Relaxed structures: GeCu2O4

In GeCu2O4, every Cu atom was replaced by Fe, Ni or Zn. Each began in the structure of GeCu2O4, and the atoms and the lattice relaxed within its symmetry.

GeCu2O4 (I-42m), relaxed in PBE (Quantum ESPRESSO):
{"group": "I-42m", "cell": {"a": 5.273, "c": 6.151}, "sites": [["Cu", "4d", 0, 0.5, 0.25], ["Ge", "2b", 0, 0, 0.5], ["O", "8i", 0.1953, 0.1953, 0.6698]]}

GeZn2O4 (I-42m), relaxed in PBE (Quantum ESPRESSO):
{"group": "I-42m", "cell": {"a": 4.809, "c": 8.267}, "sites": [["Ge", "2b", 0, 0, 0.5], ["O", "8i", 0.2117, 0.2117, 0.6266], ["Zn", "4d", 0, 0.5, 0.25]]}

GeNi2O4 (I-42m), held on the lattice of GeCu2O4, spin-polarized, relaxed in PBE (Quantum ESPRESSO):
{"group": "I-42m", "cell": {"a": 5.273, "c": 6.151}, "sites": [["Ge", "2b", 0, 0, 0.5], ["Ni", "4d", 0, 0.5, 0.25], ["O", "8i", 0.1966, 0.1966, 0.6731]]}
